Relaxed structures: MnPdN2

In MnPdN2, every Mn atom was replaced by V, Fe or Cu. Each began in the structure of MnPdN2, and the atoms and the lattice relaxed within its symmetry.

VPdN2 (I-42d), relaxed in PBEsol (Quantum ESPRESSO):
{"group": "I-42d", "cell": {"a": 4.601, "c": 8.791}, "sites": [["N", "8d", 0.1953, 0.75, 0.625], ["Pd", "4a", 0, 0, 0], ["V", "4b", 0, 0, 0.5]]}

FePdN2 (I-42d), unstable to distortion according to a learned potential, relaxed in PBEsol (Quantum ESPRESSO):
{"group": "I-42d", "cell": {"a": 4.556, "c": 8.307}, "sites": [["Fe", "4b", 0, 0, 0.5], ["N", "8d", 0.1892, 0.75, 0.625], ["Pd", "4a", 0, 0, 0]]}

CuPdN2 (I-42d), unstable to distortion according to a learned potential, relaxed in PBEsol (Quantum ESPRESSO):
{"group": "I-42d", "cell": {"a": 4.524, "c": 9.034}, "sites": [["Cu", "4b", 0, 0, 0.5], ["N", "8d", 0.2367, 0.75, 0.625], ["Pd", "4a", 0, 0, 0]]}

VPdN2 (I-42d), held on the lattice of MnPdN2, relaxed in r2SCAN (VASP):
{"group": "I-42d", "cell": {"a": 4.578, "c": 8.468}, "sites": [["N", "8d", 0.1971, 0.75, 0.625], ["Pd", "4a", 0, 0, 0], ["V", "4b", 0, 0, 0.5]]}

VPdN2 (I-42d), held on the lattice of MnPdN2, relaxed in PBEsol (Quantum ESPRESSO):
{"group": "I-42d", "cell": {"a": 4.526, "c": 8.497}, "sites": [["N", "8d", 0.2, 0.75, 0.625], ["Pd", "4a", 0, 0, 0], ["V", "4b", 0, 0, 0.5]]}
